Relaxed structures: Ba2SnTiO6

The crystal structure of Ba2SnTiO6 was changed from Pmm2 to P4mm or R3m. The composition was held, and the atoms and the lattice relaxed within each structure's symmetry.

Ba2SnTiO6 (P4mm), relaxed in PBE (VASP):
{"group": "P4mm", "cell": {"a": 5.782, "c": 4.215}, "sites": [["Ba", "2c", 0, 0.5, 0.074], ["O", "1a", 0, 0, 0.1143], ["O", "1b", 0.5, 0.5, 0.0858], ["O", "4d", 0.243, 0.243, 0.591], ["Sn", "1b", 0.5, 0.5, 0.5837], ["Ti", "1a", 0, 0, 0.5433]]}

Ba2SnTiO6 (Fm-3m), relaxed in PBE (VASP):
{"group": "Fm-3m", "cell": {"a": 8.219}, "sites": [["Ba", "8c", 0.25, 0.25, 0.25], ["O", "24e", 0, 0, 0.2435], ["Sn", "4b", 0, 0, 0.5], ["Ti", "4a", 0, 0, 0]]}
